Relaxed structures: Fe3H4O2F8

One point defect at a time was put into Fe3H4O2F8: O vacancy; Fe vacancy (next to 4 F and 2 O). The perfect cell has 34 atoms. Its lattice was held, and the atoms relaxed.

Fe3H4O2F8 (C2/m), spin-polarized, not the ground state, relaxed in r2SCAN:
{"group": "C2/m", "cell": {"a": 7.527, "b": 7.371, "c": 7.382, "beta": 117.27}, "sites": [["F", "4h", 0, 0.1893, 0.5], ["F", "4i", 0.163, 0.5, 0.429], ["F", "8j", 0.1356, 0.1964, 0.2014], ["Fe", "2a", 0, 0, 0], ["Fe", "4f", 0.25, 0.25, 0.5], ["H", "8j", 0.2223, 0.3937, 0.1166], ["O", "4i", 0.2393, 0, 0.9357]]}

Fe3H4O2F8 (C2/m), spin-polarized, not the ground state, relaxed in PBEsol:
{"group": "C2/m", "cell": {"a": 7.521, "b": 7.349, "c": 7.33, "beta": 116.39}, "sites": [["F", "4h", 0, 0.1891, 0.5], ["F", "4i", 0.1638, 0.5, 0.431], ["F", "8j", 0.1389, 0.2001, 0.1975], ["Fe", "2a", 0, 0, 0], ["Fe", "4f", 0.25, 0.25, 0.5], ["H", "8j", 0.2265, 0.3908, 0.1222], ["O", "4i", 0.2298, 0, 0.9266]]}

Fe3H4O2F8 (C2/m), spin-polarized, not the ground state, relaxed in r2SCAN+rVV10:
{"group": "C2/m", "cell": {"a": 7.457, "b": 7.33, "c": 7.365, "beta": 117.44}, "sites": [["F", "4h", 0, 0.184, 0.5], ["F", "4i", 0.1571, 0.5, 0.4284], ["F", "8j", 0.1357, 0.1976, 0.2011], ["Fe", "2a", 0, 0, 0], ["Fe", "4f", 0.25, 0.25, 0.5], ["H", "8j", 0.2195, 0.393, 0.1154], ["O", "4i", 0.2424, 0, 0.9378]]}

A neutral O vacancy in Fe3H4O2F8 (C2/m), 34-atom cell, spin-polarized, not the ground state, relaxed in r2SCAN:
33
Lattice="0 7.3709 0 -7.5263 0 -0.0745 0.3156 3.6854 6.565" pbc="T T T"
Fe -3.924 3.685 -0.015
O -1.975 7.371 0.343
O -5.902 3.685 0.361
H -2.439 0.784 0.686
H -6.388 2.898 0.67
H -6.388 4.473 0.67
H -2.439 6.587 0.686
F -7.209 1.447 1.258
F -3.352 2.281 1.269
F -3.352 5.09 1.269
F -7.209 5.923 1.258
F -3.924 7.371 2.728
F -0.21 3.685 2.806
Fe -3.551 1.844 3.229
F -5.43 2.286 3.152
F -5.43 5.085 3.152
Fe -7.316 5.527 3.239
Fe -3.551 5.527 3.229
Fe -7.316 9.215 3.239
F -1.672 5.966 3.311
F -1.672 8.776 3.311
F -6.875 7.371 3.636
F -3.167 3.685 3.73
F 0.156 5.086 5.22
F -3.775 5.946 5.18
F -3.775 8.795 5.18
F 0.156 9.656 5.22
H -4.66 4.466 5.779
H -4.66 10.276 5.779
H -1.455 6.995 5.969
H -1.455 7.747 5.969
O -5.095 3.685 6.166
Fe -7.15 3.685 6.486

A neutral O vacancy in Fe3H4O2F8 (C2/m), 34-atom cell, spin-polarized, not the ground state, relaxed in PBEsol:
33
Lattice="0 7.349 0 -7.5196 0 -0.1448 0.3765 3.6745 6.5744" pbc="T T T"
Fe -3.939 3.675 -0.044
O -5.865 3.675 0.367
O -1.922 7.349 0.383
H -2.408 0.801 0.701
H -6.365 2.864 0.662
H -6.365 4.485 0.662
H -2.408 6.548 0.701
F -7.145 1.478 1.17
F -3.302 2.261 1.203
F -3.302 5.088 1.203
F -7.145 5.871 1.17
F -3.888 7.349 2.701
F -0.183 3.675 2.814
F -5.386 2.279 3.1
F -5.386 5.07 3.1
Fe -3.516 1.84 3.193
Fe -7.277 5.507 3.179
Fe -3.516 5.509 3.193
Fe -7.277 9.191 3.179
F -1.643 5.946 3.3
F -1.643 8.752 3.3
F -6.846 7.349 3.564
F -3.129 3.675 3.694
F 0.191 5.079 5.239
F -3.757 5.914 5.175
F -3.757 8.784 5.175
F 0.191 9.619 5.239
H -4.596 4.472 5.708
H -4.596 10.226 5.708
H -1.506 6.963 5.889
H -1.506 7.735 5.889
O -5.044 3.675 6.088
Fe -7.065 3.675 6.425

A neutral O vacancy in Fe3H4O2F8 (C2/m), 34-atom cell, spin-polarized, not the ground state, relaxed in r2SCAN+rVV10:
33
Lattice="0 7.3303 0 -7.4568 0 -0.0493 0.2909 3.6651 6.5385" pbc="T T T"
Fe -3.891 3.665 -0.003
O -1.978 7.33 0.332
O -5.866 3.665 0.365
H -2.439 0.786 0.679
H -6.352 2.876 0.677
H -6.352 4.454 0.677
H -2.439 6.545 0.679
F -7.153 1.447 1.278
F -3.311 2.262 1.274
F -3.311 5.068 1.274
F -7.153 5.884 1.278
F -3.938 7.33 2.721
F -0.26 3.665 2.797
Fe -3.527 1.834 3.228
F -5.388 2.314 3.151
F -5.388 5.016 3.151
Fe -3.527 5.497 3.228
Fe -7.257 5.498 3.253
F -1.666 5.976 3.312
F -1.666 8.685 3.312
Fe -7.257 9.163 3.253
F -6.772 7.33 3.647
F -3.106 3.665 3.733
F 0.139 5.071 5.207
F -3.763 5.906 5.173
F -3.763 8.755 5.173
F 0.139 9.589 5.207
H -4.625 4.447 5.779
H -4.625 10.214 5.779
H -1.433 6.953 5.962
H -1.433 7.707 5.962
O -5.056 3.665 6.173
Fe -7.11 3.665 6.487
